La2Ir3CuIn4 (P-4m2)

This crystal was derived from La2Ir3CuAl4 (P-4m2) by replacing Al by In.

Method
Structure relaxed by r2SCAN in our DFT code. Relaxed separately: PBEsol (our DFT code), the machine-learned potential PET-OMat-S and optPBE-vdW (VASP).

Computing times, on virtual CPUs of a shared AMD EPYC server
Method | k-points | One run
r2SCAN (our DFT code) | 7×7×3 | 57 s on 1 CPU
PBEsol (our DFT code) | 7×7×3 | 40 s on 1 CPU
optPBE-vdW (VASP) | 7×7×3 | not given
r2SCAN+D3(BJ)+SOC (our DFT code) | 7×7×3 | 4.4 min on 12 CPUs
PET-OMat-S | n/a | under 1 s on 1 CPU
One run is the wall time to compute the 10-atom cell from scratch, at fixed geometry with those k-points, plus any analysis of its bands, orbitals and charges, which differs between methods.

A machine-learned potential finds that this structure, once disturbed, distorts and gains at least 48 meV per atom. optPBE-vdW is a nonlocal van der Waals functional whose exchange was fitted to molecular dimers. The density of states is a broadened average over interpolated bands, and can be 20% or more from the value at the Fermi level itself.

Structure
{"space_group": "P-4m2 (No. 115)", "abc_angstrom": [4.288, 4.288, 11.945], "angles": [90, 90, 90], "sites": [["In", "1c", 0.5, 0.5, 0.5], ["In", "1d", 0, 0, 0.5], ["In", "2g", 0.5, 0, 0.1285], ["Cu", "1b", 0.5, 0.5, 0], ["La", "2g", 0, 0.5, 0.2627], ["Ir", "1a", 0, 0, 0], ["Ir", "2g", 0.5, 0, 0.3538]]}

Properties
Formation energy (eV/atom): r2SCAN gives −0.445, PBEsol gives −0.317, PET-OMat-S gives −0.356, optPBE-vdW gives −0.371
Volume per atom (Å³): r2SCAN gives 21.96, PBEsol gives 21.34, PET-OMat-S gives 22.30, optPBE-vdW gives 22.58
Density of states at E_F (states/eV per atom): r2SCAN gives 0.65, PBEsol gives 0.61, optPBE-vdW gives 0.67
Highest phonon at Γ (cm⁻¹): PBEsol gives 208, PET-OMat-S gives 198

It has no band gap in r2SCAN.

Stability
At 0 K, r2SCAN finds a vibration that is very soft or unstable.